Crystal record: Pb2Nb2O7 (C2/m)

This crystal was derived from Sn2Nb2O7 (C2/m) by replacing Sn by Pb.

Our DFT code relaxed the cell in r2SCAN, with our DFT code's soft PAW datasets, plane waves to 500 eV, Gaussian smearing of 0.02 eV. That geometry also served for G0W0@r2SCAN (VASP).

Computing times, on virtual CPUs of a shared AMD EPYC server
Method | k-points | One run
r2SCAN (our DFT code) | 5×5×4 | 44 s on 1 CPU
r2SCAN (VASP) | 5×5×4 | not given
LAK (VASP) | 5×5×4 | not given
DD-r2SCANH+SOC (our DFT code) | 3×3×3 | 2.2 min on 4 CPUs
G0W0@r2SCAN (VASP) | 2×2×2 | not given
evGW0@r2SCAN (VASP) | 2×2×2 | not given
G0W0+BSE (VASP) | 5×5×5 | not given
One run is the wall time to compute the 11-atom cell from scratch, at fixed geometry with those k-points, plus any analysis of its bands, orbitals and charges, which differs between methods. One run of DD-r2SCANH+SOC (our DFT code) leaves out the run for its permittivity. The time of a method with +BSE in its name includes its semilocal bands and screening, but not the run whose gap it borrows.

The G0W0@r2SCAN k-mesh misses a band edge, which was reached by a step of 0.19 eV along the r2SCAN bands. Spin-orbit coupling is left out of the properties listed below, though the crystal holds Pb. A review of the runs doubts the band gap from G0W0@r2SCAN (VASP) and evGW0@r2SCAN (VASP), as the step to a band edge, which was taken from another method's bands, may not hold here. A review of the runs doubts the band gap from G0W0@r2SCAN (VASP) and evGW0@r2SCAN (VASP), as the k-mesh, or the interpolation on it, may be too coarse.

The crystal is monoclinic (C2/m). Its primitive cell in POSCAR format:
Pb2Nb2O7
1.0
4.0296 -3.7866 -0.0222
4.0296 3.7866 -0.0222
-0.472 0 5.4891
O Nb Pb
7 2 2
Direct
0 0 0.5
0.387 0.387 0.7771
0.613 0.613 0.2229
0.8938 0.5266 0.709
0.1062 0.4734 0.291
0.4734 0.1062 0.291
0.5266 0.8938 0.709
0.2422 0.2422 0.4881
0.7578 0.7578 0.5119
0.7403 0.2597 0
0.2597 0.7403 0

At 0 K, PBEsol in our DFT code finds it unstable, with imaginary vibration at the zone centre (down to 67i cm⁻¹).

Property | r2SCAN | G0W0@r2SCAN
Band gap (eV) | 3.11 | 4.09
Formation energy (eV/atom) | −2.316 | n/a
Volume per atom (Å³) | 15.22 | n/a

In r2SCAN the gap is indirect; the valence edge is mainly O p and Pb s; the conduction edge is mainly Nb d and Pb p. The self-consistent evGW0@r2SCAN in the program VASP gives a band gap of 4.23 eV. OptPBE-vdW in the program VASP disagrees on the volume per atom, giving 16.72 Å³. The hybrid HSE06 in our DFT code has no result, as it relaxes the crystal to another structure. The machine-learned potential MACE-MPA-0 has no result, as it relaxes the crystal to another structure. Excitons were added by the Bethe-Salpeter equation (G0W0+BSE, in VASP), on r2SCAN bands moved rigidly to the gap of G0W0@r2SCAN. In tests, such excitons' binding energies lay 10 to 90% above those of published calculations. The ions are held still. In a polar crystal their screening weakens the real binding, at times severalfold if it is well under 1 eV. The equation's k-mesh and limited bands can put its refractive index 5% off, or 10% near the absorption edge. Too narrow a borrowed gap puts the excitons too low by as much, and an index too high. In G0W0+BSE, the lowest direct exciton's binding energy is 0.50 eV, the lowest bright exciton's energy is 3.98 eV and the mean refractive index at 589 nm is 2.36. The binding energy counts from the smallest direct gap, and that exciton is bright.